Relaxed structures: Ba2CaOsO6

Biaxial strain was applied to Ba2CaOsO6 in the (111) plane. Positive strain is tensile. The atoms and the rest of the lattice relaxed, so that the only stress is the imposed one.

Ba2CaOsO6 (Fm-3m), spin-polarized, not the ground state, relaxed in PBEsol (VASP):
{"group": "Fm-3m", "cell": {"a": 8.322}, "sites": [["Ba", "8c", 0.25, 0.25, 0.25], ["Ca", "4b", 0, 0, 0.5], ["O", "24e", 0, 0, 0.231], ["Os", "4a", 0, 0, 0]]}

Ba2CaOsO6 (Fm-3m), -1% biaxial strain in the (111) plane, spin-polarized, not the ground state, relaxed in PBEsol (VASP):
{"group": "R-3m", "cell": {"a": 5.826, "c": 14.559}, "sites": [["Ba", "6c", 0, 0, 0.2511], ["Ca", "3b", 0, 0, 0.5], ["O", "18h", 0.0232, 0.5116, 0.743], ["Os", "3a", 0, 0, 0]]}

Ba2CaOsO6 (Fm-3m), -0.5% biaxial strain in the (111) plane, spin-polarized, not the ground state, relaxed in PBEsol (VASP):
{"group": "R-3m", "cell": {"a": 5.855, "c": 14.484}, "sites": [["Ba", "6c", 0, 0, 0.2504], ["Ca", "3b", 0, 0, 0.5], ["O", "18h", 0.0243, 0.5122, 0.7434], ["Os", "3a", 0, 0, 0]]}

Ba2CaOsO6 (Fm-3m), +0.5% biaxial strain in the (111) plane, spin-polarized, not the ground state, relaxed in PBEsol (VASP):
{"group": "R-3m", "cell": {"a": 5.914, "c": 14.346}, "sites": [["Ba", "6c", 0, 0, 0.2496], ["Ca", "3b", 0, 0, 0.5], ["O", "18h", 0.0263, 0.5131, 0.744], ["Os", "3a", 0, 0, 0]]}

Ba2CaOsO6 (Fm-3m), +1% biaxial strain in the (111) plane, spin-polarized, not the ground state, relaxed in PBEsol (VASP):
{"group": "R-3m", "cell": {"a": 5.943, "c": 14.28}, "sites": [["Ba", "6c", 0, 0, 0.2491], ["Ca", "3b", 0, 0, 0.5], ["O", "18h", 0.0272, 0.5136, 0.7442], ["Os", "3a", 0, 0, 0]]}

Ba2CaOsO6 (Fm-3m), +1% biaxial strain in the (111) plane, other dimensions held, spin-polarized, not the ground state, relaxed in PBEsol (VASP):
{"group": "R-3m", "cell": {"a": 5.943, "c": 14.414}, "sites": [["Ba", "6c", 0, 0, 0.2495], ["Ca", "3b", 0, 0, 0.5], ["O", "18h", 0.0271, 0.5135, 0.7438], ["Os", "3a", 0, 0, 0]]}
